Relaxed structures: Zr4CN3

In Zr4CN3, one Zr atom in 16 (next to 3 C and 3 N) was replaced by Sc, Nb or Hf. All runs used one cell of 32 atoms, in which the atoms and the lattice relaxed.

Zr4CN3 (R-3m), relaxed in PBE (Quantum ESPRESSO):
{"group": "R-3m", "cell": {"a": 3.275, "c": 32.08}, "sites": [["C", "3a", 0, 0, 0], ["N", "3b", 0, 0, 0.5], ["N", "6c", 0, 0, 0.2487], ["Zr", "6c", 0, 0, 0.1258], ["Zr", "6c", 0, 0, 0.3747]]}

Sc substituting for Zr (next to 3 C and 3 N) in Zr4CN3 (R-3m), 1 in 16, relaxed in PBE (Quantum ESPRESSO):
{"group": "R3m", "cell": {"a": 6.542, "c": 32.064}, "sites": [["C", "3a", 0, 0, 0], ["C", "9b", 0.0009, 0.5004, 0], ["N", "3a", 0, 0, 0.2487], ["N", "3a", 0, 0, 0.5001], ["N", "3a", 0, 0, 0.7513], ["N", "9b", 0.0013, 0.5006, 0.2486], ["N", "9b", 0.1667, 0.3334, 0.0846], ["N", "9b", 0.1668, 0.3336, 0.8335], ["Sc", "3a", 0, 0, 0.6246], ["Zr", "3a", 0, 0, 0.1257], ["Zr", "3a", 0, 0, 0.3751], ["Zr", "3a", 0, 0, 0.8742], ["Zr", "9b", 0.001, 0.5005, 0.3744], ["Zr", "9b", 0.1668, 0.3335, 0.459], ["Zr", "9b", 0.1669, 0.3338, 0.9587], ["Zr", "9b", 0.1671, 0.3343, 0.208]]}

Nb substituting for Zr (next to 3 C and 3 N) in Zr4CN3 (R-3m), 1 in 16, relaxed in PBE (Quantum ESPRESSO):
{"group": "R3m", "cell": {"a": 6.528, "c": 32.029}, "sites": [["C", "3a", 0, 0, 0.4998], ["C", "9b", 0.1696, 0.3391, 0.8325], ["N", "3a", 0, 0, 0], ["N", "3a", 0, 0, 0.2511], ["N", "3a", 0, 0, 0.7488], ["N", "9b", 0.0028, 0.5014, 0.7492], ["N", "9b", 0.1668, 0.3335, 0.3335], ["N", "9b", 0.1668, 0.3336, 0.5846], ["Nb", "3a", 0, 0, 0.1283], ["Zr", "3a", 0, 0, 0.374], ["Zr", "3a", 0, 0, 0.6259], ["Zr", "3a", 0, 0, 0.8733], ["Zr", "9b", 0, 0.5, 0.6258], ["Zr", "9b", 0.0002, 0.5001, 0.8745], ["Zr", "9b", 0.0014, 0.5007, 0.1247], ["Zr", "9b", 0.1675, 0.335, 0.708]]}

Hf substituting for Zr (next to 3 C and 3 N) in Zr4CN3 (R-3m), 1 in 16, relaxed in PBE (Quantum ESPRESSO):
{"group": "R3m", "cell": {"a": 6.544, "c": 32.054}, "sites": [["C", "3a", 0, 0, 0.5], ["C", "9b", 0.0018, 0.5009, 0.5004], ["Hf", "3a", 0, 0, 0.8746], ["N", "3a", 0, 0, 0], ["N", "3a", 0, 0, 0.2513], ["N", "3a", 0, 0, 0.7487], ["N", "9b", 0.0004, 0.5002, 0.7488], ["N", "9b", 0.1668, 0.3336, 0.3333], ["N", "9b", 0.1687, 0.3374, 0.5842], ["Zr", "3a", 0, 0, 0.1253], ["Zr", "3a", 0, 0, 0.3742], ["Zr", "3a", 0, 0, 0.6258], ["Zr", "9b", 0.0001, 0.5, 0.8748], ["Zr", "9b", 0.0001, 0.5001, 0.1253], ["Zr", "9b", 0.0002, 0.5001, 0.3742], ["Zr", "9b", 0.1667, 0.3335, 0.9591]]}
